Relaxed structures: LaCuO2

In LaCuO2, every La atom was replaced by Sc or In. Each began in the structure of LaCuO2, and the atoms and the lattice relaxed within its symmetry.

LaCuO2 (R-3m), relaxed in PBE (CP2K):
{"group": "R-3m", "cell": {"a": 3.881, "c": 17.137}, "sites": [["Cu", "3a", 0, 0, 0], ["La", "3b", 0, 0, 0.5], ["O", "6c", 0, 0, 0.1069]]}

InCuO2 (R-3m), relaxed in PBE (CP2K):
{"group": "R-3m", "cell": {"a": 3.378, "c": 17.59}, "sites": [["Cu", "3a", 0, 0, 0], ["In", "3b", 0, 0, 0.5], ["O", "6c", 0, 0, 0.106]]}

InCuO2 (R-3m), held on the lattice of LaCuO2, relaxed in PBEsol (VASP):
{"group": "R-3m", "cell": {"a": 3.819, "c": 16.806}, "sites": [["Cu", "3a", 0, 0, 0], ["In", "3b", 0, 0, 0.5], ["O", "6c", 0, 0, 0.1096]]}
